Computed properties of ScB7N8 (Pmm2)

ScB7N8 was built from AlB7N8 (Pmm2; itself made from BN by substitution) by replacing Al by Sc.

The geometry is from PBE+D3(BJ) (VASP, 520 eV cutoff) under symmetry constraints.

Computing times, on virtual CPUs of a shared server
Method | k-points | One run
PBE+D3(BJ) (VASP) | 13×3×7 | 2.8 min on 2 CPUs
r2SCAN+rVV10 (VASP) | 13×3×7 | 4.9 min on 4 CPUs
One run is the wall time to compute the 16-atom cell from scratch, at fixed geometry with those k-points, plus any analysis of its bands, orbitals and charges, which differs between methods.

A machine-learned potential finds that this structure, once disturbed, distorts and gains at least 438 meV per atom. The density of states is a broadened average over interpolated bands, and can be 20% or more from the value at the Fermi level itself.

Property | PBE+D3(BJ)
Formation energy (eV/atom) | −0.716
Volume per atom (Å³) | 9.68
Density of states within 0.4 eV of E_F (states/eV per atom) | 0.09

It has no band gap in PBE+D3(BJ), and the states at the Fermi level are mainly B p and N p. Local-orbital LDA in the program CP2K disagrees on the formation energy, giving −0.996 eV/atom. The tight-binding model GFN1-xTB has no result, as it failed a test of convergence.

data_ScB7N8
_symmetry_space_group_name_H-M 'Pmm2'
_symmetry_Int_Tables_number 25
_cell_length_a 2.604
_cell_length_b 12.732
_cell_length_c 4.672
_cell_angle_alpha 90
_cell_angle_beta 90
_cell_angle_gamma 90
loop_
_atom_site_label
_atom_site_fract_x
_atom_site_fract_y
_atom_site_fract_z
B1 0 0.2521 0.9795
B2 0 0 0.996
B3 0.5 0.2527 0.4832
B4 0.5 0.5 0.5311
B5 0.5 0 0.4961
N1 0 0.5 0.433
N2 0.5 0.255 0.1477
N3 0 0 0.3293
N4 0.5 0.5 0.8114
N5 0 0.2519 0.6486
N6 0.5 0 0.8294
Sc1 0 0.5 0.0556